Relaxed structures: Sn3GeSe4

A uniaxial stress strained Sn3GeSe4 along [0001]. Positive strain is tensile. Indices refer to the conventional cell of the ordered crystal (R3m). On the cubic axes of the simpler crystal in which Sn and Ge aren't told apart, [0001] is of the type <111>. The atoms and the rest of the lattice relaxed, so that the only stress is the imposed one.

Sn3GeSe4 (R3m), relaxed in r2SCAN (VASP):
{"group": "R3m", "cell": {"a": 8.411, "c": 10.619}, "sites": [["Ge", "3a", 0, 0, 0.5221], ["Se", "3a", 0, 0, 0.9743], ["Se", "9b", 0.1775, 0.355, 0.3104], ["Sn", "9b", 0.0042, 0.5021, 0.4962]]}

Sn3GeSe4 (R3m), relaxed in LDA (CP2K):
{"group": "R3m", "cell": {"a": 8.241, "c": 10.268}, "sites": [["Ge", "3a", 0, 0, 0.5162], ["Se", "3a", 0, 0, 0.9832], ["Se", "9b", 0.1743, 0.3485, 0.3112], ["Sn", "9b", 0.0004, 0.5002, 0.4943]]}

Sn3GeSe4 (R3m), -0.5% uniaxial strain along [0001], relaxed in r2SCAN (VASP):
{"group": "R3m", "cell": {"a": 8.421, "c": 10.577}, "sites": [["Ge", "3a", 0, 0, 0.5214], ["Se", "3a", 0, 0, 0.9757], ["Se", "9b", 0.1776, 0.3552, 0.3102], ["Sn", "9b", 0.0039, 0.502, 0.4961]]}

Sn3GeSe4 (R3m), -0.5% uniaxial strain along [0001], relaxed in PBEsol (VASP):
{"group": "R3m", "cell": {"a": 8.351, "c": 10.247}, "sites": [["Ge", "3a", 0, 0, 0.5166], ["Se", "3a", 0, 0, 0.9855], ["Se", "9b", 0.1754, 0.3507, 0.3126], ["Sn", "9b", 0.0007, 0.5003, 0.4921]]}

Sn3GeSe4 (R3m), -0.5% uniaxial strain along [0001], relaxed in LDA (CP2K):
{"group": "R3m", "cell": {"a": 8.255, "c": 10.216}, "sites": [["Ge", "3a", 0, 0, 0.5158], ["Se", "3a", 0, 0, 0.9839], ["Se", "9b", 0.1746, 0.3491, 0.3115], ["Sn", "9b", 0.0004, 0.5002, 0.4939]]}

Sn3GeSe4 (R3m), +0.5% uniaxial strain along [0001], relaxed in r2SCAN (VASP):
{"group": "R3m", "cell": {"a": 8.391, "c": 10.684}, "sites": [["Ge", "3a", 0, 0, 0.5223], ["Se", "3a", 0, 0, 0.9732], ["Se", "9b", 0.177, 0.3539, 0.3097], ["Sn", "9b", 0.0035, 0.5017, 0.4971]]}

Sn3GeSe4 (R3m), +0.5% uniaxial strain along [0001], relaxed in PBEsol (VASP):
{"group": "R3m", "cell": {"a": 8.32, "c": 10.35}, "sites": [["Ge", "3a", 0, 0, 0.5177], ["Se", "3a", 0, 0, 0.9843], ["Se", "9b", 0.1747, 0.3495, 0.3123], ["Sn", "9b", 0.0005, 0.5002, 0.4924]]}

Sn3GeSe4 (R3m), +0.5% uniaxial strain along [0001], relaxed in LDA (CP2K):
{"group": "R3m", "cell": {"a": 8.227, "c": 10.319}, "sites": [["Ge", "3a", 0, 0, 0.5166], ["Se", "3a", 0, 0, 0.9826], ["Se", "9b", 0.174, 0.348, 0.311], ["Sn", "9b", 0.0004, 0.5002, 0.4947]]}

Sn3GeSe4 (R3m), +1% uniaxial strain along [0001], relaxed in r2SCAN (VASP):
{"group": "R3m", "cell": {"a": 8.377, "c": 10.737}, "sites": [["Ge", "3a", 0, 0, 0.5225], ["Se", "3a", 0, 0, 0.9724], ["Se", "9b", 0.1766, 0.3532, 0.3093], ["Sn", "9b", 0.0029, 0.5015, 0.4977]]}

Sn3GeSe4 (R3m), +1% uniaxial strain along [0001], relaxed in PBEsol (VASP):
{"group": "R3m", "cell": {"a": 8.305, "c": 10.402}, "sites": [["Ge", "3a", 0, 0, 0.5182], ["Se", "3a", 0, 0, 0.9837], ["Se", "9b", 0.1745, 0.349, 0.3121], ["Sn", "9b", 0.0004, 0.5002, 0.4926]]}

Sn3GeSe4 (R3m), +1% uniaxial strain along [0001], relaxed in LDA (CP2K):
{"group": "R3m", "cell": {"a": 8.213, "c": 10.37}, "sites": [["Ge", "3a", 0, 0, 0.517], ["Se", "3a", 0, 0, 0.9817], ["Se", "9b", 0.1738, 0.3475, 0.3107], ["Sn", "9b", 0.0005, 0.5003, 0.4951]]}

Sn3GeSe4 (R3m), +1% uniaxial strain along [0001], other dimensions held, relaxed in r2SCAN (VASP):
{"group": "R3m", "cell": {"a": 8.407, "c": 10.737}, "sites": [["Ge", "3a", 0, 0, 0.5228], ["Se", "3a", 0, 0, 0.972], ["Se", "9b", 0.1771, 0.3542, 0.3094], ["Sn", "9b", 0.0036, 0.5018, 0.4977]]}

Sn3GeSe4 (R3m), +1% uniaxial strain along [0001], other dimensions held, relaxed in PBEsol (VASP):
{"group": "R3m", "cell": {"a": 8.335, "c": 10.402}, "sites": [["Ge", "3a", 0, 0, 0.5185], ["Se", "3a", 0, 0, 0.9836], ["Se", "9b", 0.1749, 0.3498, 0.312], ["Sn", "9b", 0.0007, 0.5004, 0.4926]]}

Sn3GeSe4 (R3m), +1% uniaxial strain along [0001], other dimensions held, relaxed in LDA (CP2K):
{"group": "R3m", "cell": {"a": 8.242, "c": 10.37}, "sites": [["Ge", "3a", 0, 0, 0.5172], ["Se", "3a", 0, 0, 0.9815], ["Se", "9b", 0.1741, 0.3483, 0.3106], ["Sn", "9b", 0.0009, 0.5005, 0.4952]]}
